Relaxed structures: Cd2HgZn2S5

In Cd2HgZn2S5, every S atom was replaced by Se or Te. Each began in the structure of Cd2HgZn2S5, and the atoms and the lattice relaxed within its symmetry.

Cd2HgZn2S5 (R3m), relaxed in r2SCAN (our DFT code):
{"group": "R3m", "cell": {"a": 4.005, "c": 49.865}, "sites": [["Cd", "3a", 0, 0, 0.7362], ["Cd", "3a", 0, 0, 0.8672], ["Hg", "3a", 0, 0, 0.9993], ["S", "3a", 0, 0, 0.0499], ["S", "3a", 0, 0, 0.3119], ["S", "3a", 0, 0, 0.5143], ["S", "3a", 0, 0, 0.787], ["S", "3a", 0, 0, 0.918], ["Zn", "3a", 0, 0, 0.2652], ["Zn", "3a", 0, 0, 0.4677]]}

Cd2HgZn2S5 (R3m), relaxed in PBEsol (our DFT code):
{"group": "R3m", "cell": {"a": 3.976, "c": 49.411}, "sites": [["Cd", "3a", 0, 0, 0.7361], ["Cd", "3a", 0, 0, 0.8672], ["Hg", "3a", 0, 0, 0.9993], ["S", "3a", 0, 0, 0.0499], ["S", "3a", 0, 0, 0.312], ["S", "3a", 0, 0, 0.5144], ["S", "3a", 0, 0, 0.787], ["S", "3a", 0, 0, 0.918], ["Zn", "3a", 0, 0, 0.2652], ["Zn", "3a", 0, 0, 0.4675]]}

Cd2HgZn2S5 (R3m), relaxed in GAM (VASP):
{"group": "R3m", "cell": {"a": 4.101, "c": 50.74}, "sites": [["Cd", "3a", 0, 0, 0.7358], ["Cd", "3a", 0, 0, 0.8669], ["Hg", "3a", 0, 0, 0.9991], ["S", "3a", 0, 0, 0.0501], ["S", "3a", 0, 0, 0.312], ["S", "3a", 0, 0, 0.5146], ["S", "3a", 0, 0, 0.7869], ["S", "3a", 0, 0, 0.9179], ["Zn", "3a", 0, 0, 0.2653], ["Zn", "3a", 0, 0, 0.468]]}

Cd2HgZn2S5 (R3m), relaxed in HSE06 (our DFT code):
{"group": "R3m", "cell": {"a": 4.026, "c": 49.834}, "sites": [["Cd", "3a", 0, 0, 0.7358], ["Cd", "3a", 0, 0, 0.8671], ["Hg", "3a", 0, 0, 0.9991], ["S", "3a", 0, 0, 0.0499], ["S", "3a", 0, 0, 0.3125], ["S", "3a", 0, 0, 0.5146], ["S", "3a", 0, 0, 0.7868], ["S", "3a", 0, 0, 0.918], ["Zn", "3a", 0, 0, 0.2654], ["Zn", "3a", 0, 0, 0.4676]]}

Cd2HgZn2Se5 (R3m), relaxed in PBEsol (our DFT code):
{"group": "R3m", "cell": {"a": 4.167, "c": 51.648}, "sites": [["Cd", "3a", 0, 0, 0.1328], ["Cd", "3a", 0, 0, 0.2641], ["Hg", "3a", 0, 0, 0.0008], ["Se", "3a", 0, 0, 0.082], ["Se", "3a", 0, 0, 0.2133], ["Se", "3a", 0, 0, 0.4854], ["Se", "3a", 0, 0, 0.6875], ["Se", "3a", 0, 0, 0.95], ["Zn", "3a", 0, 0, 0.5326], ["Zn", "3a", 0, 0, 0.7348]]}

Cd2HgZn2Se5 (R3m), relaxed in GAM (VASP):
{"group": "R3m", "cell": {"a": 4.338, "c": 53.576}, "sites": [["Cd", "3a", 0, 0, 0.1331], ["Cd", "3a", 0, 0, 0.2644], ["Hg", "3a", 0, 0, 0.001], ["Se", "3a", 0, 0, 0.0822], ["Se", "3a", 0, 0, 0.2134], ["Se", "3a", 0, 0, 0.4852], ["Se", "3a", 0, 0, 0.6875], ["Se", "3a", 0, 0, 0.9498], ["Zn", "3a", 0, 0, 0.5322], ["Zn", "3a", 0, 0, 0.7346]]}

Cd2HgZn2Se5 (R3m), relaxed in HSE06 (our DFT code):
{"group": "R3m", "cell": {"a": 4.215, "c": 52.094}, "sites": [["Cd", "3a", 0, 0, 0.1329], ["Cd", "3a", 0, 0, 0.2644], ["Hg", "3a", 0, 0, 0.0009], ["Se", "3a", 0, 0, 0.082], ["Se", "3a", 0, 0, 0.2135], ["Se", "3a", 0, 0, 0.4852], ["Se", "3a", 0, 0, 0.6871], ["Se", "3a", 0, 0, 0.9501], ["Zn", "3a", 0, 0, 0.5326], ["Zn", "3a", 0, 0, 0.7345]]}

Cd2HgZn2Te5 (R3m), relaxed in PBEsol (our DFT code):
{"group": "R3m", "cell": {"a": 4.461, "c": 55.143}, "sites": [["Cd", "3a", 0, 0, 0.7353], ["Cd", "3a", 0, 0, 0.8673], ["Hg", "3a", 0, 0, 0.9992], ["Te", "3a", 0, 0, 0.0498], ["Te", "3a", 0, 0, 0.3134], ["Te", "3a", 0, 0, 0.5149], ["Te", "3a", 0, 0, 0.7861], ["Te", "3a", 0, 0, 0.918], ["Zn", "3a", 0, 0, 0.2655], ["Zn", "3a", 0, 0, 0.4671]]}

Cd2HgZn2Te5 (R3m), relaxed in GAM (VASP):
{"group": "R3m", "cell": {"a": 4.655, "c": 57.415}, "sites": [["Cd", "3a", 0, 0, 0.7351], ["Cd", "3a", 0, 0, 0.8669], ["Hg", "3a", 0, 0, 0.9992], ["Te", "3a", 0, 0, 0.05], ["Te", "3a", 0, 0, 0.3135], ["Te", "3a", 0, 0, 0.5151], ["Te", "3a", 0, 0, 0.7859], ["Te", "3a", 0, 0, 0.9177], ["Zn", "3a", 0, 0, 0.2658], ["Zn", "3a", 0, 0, 0.4674]]}

Cd2HgZn2Te5 (R3m), relaxed in HSE06 (our DFT code):
{"group": "R3m", "cell": {"a": 4.514, "c": 55.729}, "sites": [["Cd", "3a", 0, 0, 0.1328], ["Cd", "3a", 0, 0, 0.2649], ["Hg", "3a", 0, 0, 0.0009], ["Te", "3a", 0, 0, 0.082], ["Te", "3a", 0, 0, 0.2141], ["Te", "3a", 0, 0, 0.485], ["Te", "3a", 0, 0, 0.6863], ["Te", "3a", 0, 0, 0.9503], ["Zn", "3a", 0, 0, 0.5329], ["Zn", "3a", 0, 0, 0.7342]]}

Cd2HgZn2Se5 (R3m), held on the lattice of Cd2HgZn2S5, relaxed in r2SCAN (our DFT code):
{"group": "R3m", "cell": {"a": 4.005, "c": 49.866}, "sites": [["Cd", "3a", 0, 0, 0.1324], ["Cd", "3a", 0, 0, 0.2633], ["Hg", "3a", 0, 0, 0.0004], ["Se", "3a", 0, 0, 0.0818], ["Se", "3a", 0, 0, 0.2127], ["Se", "3a", 0, 0, 0.4858], ["Se", "3a", 0, 0, 0.6884], ["Se", "3a", 0, 0, 0.95], ["Zn", "3a", 0, 0, 0.533], ["Zn", "3a", 0, 0, 0.7356]]}

Cd2HgZn2Se5 (R3m), held on the lattice of Cd2HgZn2S5, relaxed in PBEsol (our DFT code):
{"group": "R3m", "cell": {"a": 3.976, "c": 49.411}, "sites": [["Cd", "3a", 0, 0, 0.7367], ["Cd", "3a", 0, 0, 0.8677], ["Hg", "3a", 0, 0, 0.9996], ["Se", "3a", 0, 0, 0.0501], ["Se", "3a", 0, 0, 0.3116], ["Se", "3a", 0, 0, 0.5142], ["Se", "3a", 0, 0, 0.7874], ["Se", "3a", 0, 0, 0.9183], ["Zn", "3a", 0, 0, 0.2642], ["Zn", "3a", 0, 0, 0.4669]]}

Cd2HgZn2Se5 (R3m), held on the lattice of Cd2HgZn2S5, relaxed in GAM (VASP):
{"group": "R3m", "cell": {"a": 4.1, "c": 50.743}, "sites": [["Cd", "3a", 0, 0, 0.1326], ["Cd", "3a", 0, 0, 0.2637], ["Hg", "3a", 0, 0, 0.0005], ["Se", "3a", 0, 0, 0.0818], ["Se", "3a", 0, 0, 0.2129], ["Se", "3a", 0, 0, 0.4857], ["Se", "3a", 0, 0, 0.688], ["Se", "3a", 0, 0, 0.9498], ["Zn", "3a", 0, 0, 0.533], ["Zn", "3a", 0, 0, 0.7353]]}

Cd2HgZn2Se5 (R3m), held on the lattice of Cd2HgZn2S5, relaxed in HSE06 (our DFT code):
{"group": "R3m", "cell": {"a": 4.026, "c": 49.833}, "sites": [["Cd", "3a", 0, 0, 0.7363], ["Cd", "3a", 0, 0, 0.8675], ["Hg", "3a", 0, 0, 0.9994], ["Se", "3a", 0, 0, 0.05], ["Se", "3a", 0, 0, 0.3121], ["Se", "3a", 0, 0, 0.5144], ["Se", "3a", 0, 0, 0.7871], ["Se", "3a", 0, 0, 0.9182], ["Zn", "3a", 0, 0, 0.2646], ["Zn", "3a", 0, 0, 0.4669]]}
